Crystal record: Zr2Nb2CN3 (R3m)

The starting structure is that of NbN (Fm-3m), with 1/2 of the Nb replaced by Zr and 1/4 of the N replaced by C in one ordered arrangement.

We optimised the atoms and lattice with plane-wave r2SCAN in our DFT code, keeping the symmetry. For comparison we relaxed it with PBEsol (our DFT code) and the machine-learned potential SevenNet-0.

Computing times, on virtual CPUs of a shared AMD EPYC server
Method | k-points | One run
r2SCAN (our DFT code) | 12×12×12 | 1.7 min on 1 CPU
r2SCAN (VASP) | 12×12×12 | not given
PBEsol (our DFT code) | 12×12×12 | 92 s on 1 CPU
r2SCAN+D3(BJ)-ATM (our DFT code) | 12×12×12 | 60 s on 1 CPU
TM (VASP) | 12×12×12 | not given
HSE06 (our DFT code) | 11×11×11 | 47 s on 12 CPUs
SevenNet-0 | n/a | under 1 s on 1 CPU
One run is the wall time to compute the 8-atom cell from scratch, at fixed geometry with those k-points, plus any analysis of its bands, orbitals and charges, which differs between methods.

The formation energy's elemental references include diamond-cubic C. The density of states is a broadened average over interpolated bands, and can be 20% or more from the value at the Fermi level itself.

The crystal is trigonal (R3m). Its primitive cell in extended XYZ format, in Å:
8
Lattice="-1.6002 2.7715 0 1.6002 2.7715 0 -1.6002 -0.9238 -10.4262" pbc="T T T"
C 0 1.848 -2.657
N 0 1.848 -10.353
N -1.6 0.924 -5.24
N -1.6 2.772 -7.83
Zr 0 3.695 -1.338
Zr 0 1.848 -6.559
Nb -1.6 2.772 -3.876
Nb -1.6 0.924 -9.065

At 0 K, PBEsol finds no imaginary vibration at the zone centre, though SevenNet-0 finds it unstable, with imaginary vibration in a supercell of 32 atoms (down to 109i cm⁻¹).

Property | r2SCAN | PBEsol | SevenNet-0
Formation energy (eV/atom) | −1.401 | −1.387 | −1.193
Volume per atom (Å³) | 11.56 | 11.30 | 11.76
Bulk modulus (GPa) | n/a | 289 | 272
Density of states at E_F (states/eV per atom) | 0.32 | 0.34 | n/a
Shear modulus (GPa) | n/a | 172 | 90
Debye temperature from elasticity (K) | n/a | 694 | 511
Highest phonon at Γ (cm⁻¹) | n/a | 629 | 525

It has no band gap in r2SCAN, and the states at the Fermi level are mainly Nb d and Zr d. It has none in HSE06 either.